Crystal record: Co3AgCu2 (P3m1)

The starting structure is that of Cu (Fm-3m), with 1/2 of the Cu replaced by Co and 1/6 of the Cu replaced by Ag in one ordered arrangement.

r2SCAN: meta-GGA DFT (VASP), gave the structure
PBEsol: plane-wave DFT (VASP), relaxed for itself
PBEsol+SOC: plane-wave DFT (VASP), at the r2SCAN geometry

Computing times, on virtual CPUs of a shared Intel Xeon server
Method | k-points | One run
r2SCAN (VASP) | 15×15×3 | not given
r2SCAN (GPAW) | 15×15×3 | 4 min on 8 CPUs
PBEsol (VASP) | 15×15×3 | not given
PBEsol+SOC (VASP) | 15×15×3 | not given
mBEEF (VASP) | 15×15×3 | not given
r2SCAN+rVV10 (VASP) | 15×15×3 | not given
PBEsol+DMFT (w2dynamics) | 22×22×4 | not given
One run is the wall time to compute the 6-atom cell from scratch, at fixed geometry with those k-points, plus any analysis of its bands, orbitals and charges, which differs between methods. DMFT's k-points and times are for primitive cells, which can have fewer atoms, and one run covers its bands and all the iterations of its loop.

r2SCAN tends to overstate a metal's moments. The density of states is a broadened average over interpolated bands, and can be 20% or more from the value at the Fermi level itself. The spins were started parallel, and another order may lie lower.

Property | Method and value
Formation energy (eV/atom) | r2SCAN gives 0.214, PBEsol gives 0.220
Spin moment per atom (μB) | r2SCAN gives 0.91, PBEsol gives 0.79, PBEsol+SOC gives 0.80
Volume per atom (Å³) | r2SCAN gives 12.27, PBEsol gives 11.87
Density of states at E_F (states/eV per atom) | r2SCAN gives 0.54, PBEsol gives 0.74, PBEsol+SOC gives 0.72

It has no band gap in r2SCAN, and the states at the Fermi level are mainly Co d. Dynamical mean-field theory (PBEsol+DMFT in w2dynamics; U = 7.3 eV and J = 0.88 eV on Co d) describes the paramagnet at 600 K. Such results depend on U and J. The paramagnet is a metal whose quasiparticles are damped, so its mass enhancement is rough. It has a mass enhancement of 3.3 and unscreened d moments of up to 1.3 μB.

At 0 K, the machine-learned potential MACE-MPA-0 finds no imaginary vibration at the zone centre. In r2SCAN it is unstable against its elements.

{"space_group": "P3m1 (No. 156)", "abc_angstrom": [2.577, 2.577, 12.805], "angles": [90, 90, 120], "sites": [["Co", "1b", 0.3333, 0.6667, 0.1879], ["Co", "1c", 0.6667, 0.3333, 0.3355], ["Co", "1c", 0.6667, 0.3333, 0.8187], ["Cu", "1a", 0, 0, 0.4973], ["Cu", "1b", 0.3333, 0.6667, 0.6579], ["Ag", "1a", 0, 0, 0.0027]]}